Relaxed structures: ZrAsBr

A uniaxial stress strained a sheet of ZrAsBr in its plane, at right angles to a shortest lattice vector. Positive strain is tensile. The atoms and the rest of the lattice relaxed, so that the only stress is the imposed one.

A sheet of ZrAsBr, -1.2% uniaxial strain in its plane, at right angles to a shortest lattice vector, relaxed in LDA (VASP):
3
Lattice="0 3.7464 0 -3.1967 -1.8732 0 0 0 16.2729" pbc="T T F"
As -0.011 0 6.518
Zr -1.061 1.873 7.923
Br -2.125 0 9.757

A sheet of ZrAsBr, +1.2% uniaxial strain in its plane, at right angles to a shortest lattice vector, relaxed in LDA (VASP):
3
Lattice="0 3.727 0 -3.2743 -1.8635 0 0 0 16.2729" pbc="T T F"
As -3.264 1.863 6.537
Zr -1.096 1.863 7.92
Br -2.188 0 9.742

A sheet of ZrAsBr, +2.4% uniaxial strain in its plane, at right angles to a shortest lattice vector, relaxed in LDA (VASP):
3
Lattice="0 3.7191 0 -3.3131 -1.8595 0 0 0 16.2729" pbc="T T F"
As -3.294 1.86 6.547
Zr -1.114 1.86 7.918
Br -2.219 0 9.734

A sheet of ZrAsBr, +2.4% uniaxial strain in its plane, at right angles to a shortest lattice vector, other dimensions held, relaxed in LDA (VASP):
3
Lattice="0 3.736 0 -3.3131 -1.868 0 0 0 16.2729" pbc="T T F"
As -3.298 1.868 6.551
Zr -1.113 1.868 7.917
Br -2.215 0 9.73
